Relaxed structures: Ba2CuWO6

In Ba2CuWO6, one O atom in 24 (5-fold site) was replaced by N or Cl. All runs used one cell of 40 atoms, in which the atoms and the lattice relaxed.

Ba2CuWO6 (I4/mmm), spin-polarized, relaxed in r2SCAN+rVV10:
{"group": "I4/mmm", "cell": {"a": 5.532, "c": 8.69}, "sites": [["Ba", "4d", 0, 0.5, 0.25], ["Cu", "2a", 0, 0, 0], ["O", "4e", 0, 0, 0.28], ["O", "8h", 0.2465, 0.2465, 0.5], ["W", "2b", 0, 0, 0.5]]}

Ba2CuWO6 (I4/mmm), spin-polarized, relaxed in PBE0:
{"group": "I4/mmm", "cell": {"a": 5.538, "c": 8.764}, "sites": [["Ba", "4d", 0, 0.5, 0.25], ["Cu", "2a", 0, 0, 0], ["O", "4e", 0, 0, 0.2828], ["O", "8h", 0.2454, 0.2454, 0.5], ["W", "2b", 0, 0, 0.5]]}

N substituting for O (5-fold site) in Ba2CuWO6 (I4/mmm), 1 in 24, spin-polarized, relaxed in r2SCAN:
{"group": "I4mm", "cell": {"a": 8.231, "c": 15.679}, "sites": [["Ba", "8c", 0.2447, 0.2447, 0.6262], ["Ba", "8c", 0.248, 0.248, 0.3749], ["Cu", "2a", 0, 0, 0.5005], ["Cu", "2a", 0, 0, 0.9993], ["Cu", "4b", 0, 0.5, 0.2503], ["N", "2a", 0, 0, 0.8758], ["O", "2a", 0, 0, 0.1261], ["O", "2a", 0, 0, 0.3727], ["O", "2a", 0, 0, 0.6224], ["O", "4b", 0, 0.5, 0.1236], ["O", "4b", 0, 0.5, 0.376], ["O", "8d", 0, 0.2337, 0.2497], ["O", "8d", 0, 0.2369, 0.7483], ["O", "8d", 0, 0.2664, 0.4987], ["O", "8d", 0, 0.2674, 0.0007], ["W", "2a", 0, 0, 0.248], ["W", "2a", 0, 0, 0.761], ["W", "4b", 0, 0.5, 0.0003]]}

N substituting for O (5-fold site) in Ba2CuWO6 (I4/mmm), 1 in 24, spin-polarized, relaxed in PBEsol (doubtful):
{"group": "I4mm", "cell": {"a": 8.105, "c": 15.815}, "sites": [["Ba", "8c", 0.2458, 0.2458, 0.6261], ["Ba", "8c", 0.2481, 0.2481, 0.375], ["Cu", "2a", 0, 0, 0.5015], ["Cu", "2a", 0, 0, 0.9977], ["Cu", "4b", 0, 0.5, 0.25], ["N", "2a", 0, 0, 0.8748], ["O", "2a", 0, 0, 0.127], ["O", "2a", 0, 0, 0.371], ["O", "2a", 0, 0, 0.626], ["O", "4b", 0, 0.5, 0.1215], ["O", "4b", 0, 0.5, 0.3782], ["O", "8d", 0, 0.2374, 0.2495], ["O", "8d", 0, 0.2401, 0.7483], ["O", "8d", 0, 0.2621, 0.4993], ["O", "8d", 0, 0.2633, 0.0004], ["W", "2a", 0, 0, 0.248], ["W", "2a", 0, 0, 0.7594], ["W", "4b", 0, 0.5, 0.0003]]}

N substituting for O (5-fold site) in Ba2CuWO6 (I4/mmm), 1 in 24, spin-polarized, relaxed in r2SCAN+rVV10:
{"group": "I4mm", "cell": {"a": 8.187, "c": 15.645}, "sites": [["Ba", "8c", 0.2451, 0.2451, 0.6262], ["Ba", "8c", 0.2482, 0.2482, 0.3748], ["Cu", "2a", 0, 0, 0.5006], ["Cu", "2a", 0, 0, 0.9991], ["Cu", "4b", 0, 0.5, 0.2502], ["N", "2a", 0, 0, 0.8756], ["O", "2a", 0, 0, 0.126], ["O", "2a", 0, 0, 0.3729], ["O", "2a", 0, 0, 0.6229], ["O", "4b", 0, 0.5, 0.1236], ["O", "4b", 0, 0.5, 0.376], ["O", "8d", 0, 0.2346, 0.2497], ["O", "8d", 0, 0.2381, 0.7483], ["O", "8d", 0, 0.2653, 0.4988], ["O", "8d", 0, 0.2663, 0.0007], ["W", "2a", 0, 0, 0.2481], ["W", "2a", 0, 0, 0.7605], ["W", "4b", 0, 0.5, 0.0003]]}

Cl substituting for O (5-fold site) in Ba2CuWO6 (I4/mmm), 1 in 24, spin-polarized, relaxed in r2SCAN:
{"group": "I4mm", "cell": {"a": 7.95, "c": 17.667}, "sites": [["Ba", "8c", 0.2371, 0.2371, 0.375], ["Ba", "8c", 0.2466, 0.2466, 0.1218], ["Cl", "2a", 0, 0, 0.8779], ["Cu", "2a", 0, 0, 0.0135], ["Cu", "2a", 0, 0, 0.501], ["Cu", "4b", 0, 0.5, 0.2461], ["O", "2a", 0, 0, 0.1393], ["O", "2a", 0, 0, 0.3574], ["O", "2a", 0, 0, 0.6318], ["O", "4b", 0, 0.5, 0.1109], ["O", "4b", 0, 0.5, 0.3929], ["O", "8d", 0, 0.2378, 0.7471], ["O", "8d", 0, 0.2428, 0.2493], ["O", "8d", 0, 0.2554, 0.4997], ["O", "8d", 0, 0.2585, 0.0058], ["W", "2a", 0, 0, 0.2474], ["W", "2a", 0, 0, 0.7345], ["W", "4b", 0, 0.5, 0.0014]]}

Cl substituting for O (5-fold site) in Ba2CuWO6 (I4/mmm), 1 in 24, spin-polarized, relaxed in PBEsol:
{"group": "I4mm", "cell": {"a": 7.899, "c": 17.503}, "sites": [["Ba", "8c", 0.2369, 0.2369, 0.3745], ["Ba", "8c", 0.247, 0.247, 0.1215], ["Cl", "2a", 0, 0, 0.8787], ["Cu", "2a", 0, 0, 0.0144], ["Cu", "2a", 0, 0, 0.5006], ["Cu", "4b", 0, 0.5, 0.2458], ["O", "2a", 0, 0, 0.1381], ["O", "2a", 0, 0, 0.3583], ["O", "2a", 0, 0, 0.6312], ["O", "4b", 0, 0.5, 0.112], ["O", "4b", 0, 0.5, 0.3918], ["O", "8d", 0, 0.2394, 0.7478], ["O", "8d", 0, 0.2439, 0.2493], ["O", "8d", 0, 0.2546, 0.4995], ["O", "8d", 0, 0.2574, 0.006], ["W", "2a", 0, 0, 0.2472], ["W", "2a", 0, 0, 0.7354], ["W", "4b", 0, 0.5, 0.0012]]}

Cl substituting for O (5-fold site) in Ba2CuWO6 (I4/mmm), 1 in 24, spin-polarized, relaxed in r2SCAN+rVV10:
{"group": "I4mm", "cell": {"a": 7.931, "c": 17.506}, "sites": [["Ba", "8c", 0.2376, 0.2376, 0.3749], ["Ba", "8c", 0.2468, 0.2468, 0.122], ["Cl", "2a", 0, 0, 0.8784], ["Cu", "2a", 0, 0, 0.0142], ["Cu", "2a", 0, 0, 0.5004], ["Cu", "4b", 0, 0.5, 0.2465], ["O", "2a", 0, 0, 0.1385], ["O", "2a", 0, 0, 0.3583], ["O", "2a", 0, 0, 0.6311], ["O", "4b", 0, 0.5, 0.1117], ["O", "4b", 0, 0.5, 0.3917], ["O", "8d", 0, 0.2383, 0.7475], ["O", "8d", 0, 0.2431, 0.2493], ["O", "8d", 0, 0.2552, 0.4996], ["O", "8d", 0, 0.2583, 0.0054], ["W", "2a", 0, 0, 0.2475], ["W", "2a", 0, 0, 0.7348], ["W", "4b", 0, 0.5, 0.0011]]}
